Relaxed structures: PdTa2S3Se3

In a sheet of PdTa2S3Se3, a fraction x of the Se atoms was replaced by Te. Every composition used one cell of 9 atoms with 3 of these sites, and the atoms and the in-plane lattice relaxed.

A sheet of PdTa2S3TeSe2, relaxed in PBE (VASP):
9
Lattice="9.3666 -1.6704 0 0 3.3409 0 0 0 16.8197" pbc="T T F"
Te 1.477 0 6.273
Se 7.277 1.67 7.138
S 4.558 0 7.447
Ta 2.841 1.67 8.153
Pd 0 0 8.457
Ta 6.593 0 9.06
S 1.978 0 9.763
Se 4.831 1.67 10.12
S 7.912 1.67 10.329

A sheet of PdTa2S3Te2Se, relaxed in PBE (VASP):
9
Lattice="9.4736 -1.6732 0 0 3.3464 0 0 0 16.9336" pbc="T T F"
Te 1.524 0 6.284
Se 7.35 1.673 7.154
S 4.601 0 7.583
Ta 2.847 1.673 8.191
Pd 9.472 -1.673 8.441
Ta 6.741 0 9.068
S 1.951 0 9.778
S 8.054 1.673 10.338
Te 4.828 1.673 10.447

A sheet of PdTa2S3Te3, relaxed in PBE (VASP):
9
Lattice="9.5411 -1.6956 0 0 3.3913 0 0 0 16.9792" pbc="T T F"
Te 1.6 0 6.339
Te 7.399 1.696 6.966
S 4.606 0 7.673
Ta 2.854 1.696 8.278
Pd 0.024 0 8.453
Ta 6.751 0 9.136
S 1.957 0 9.849
S 8.096 1.696 10.325
Te 4.876 1.696 10.483
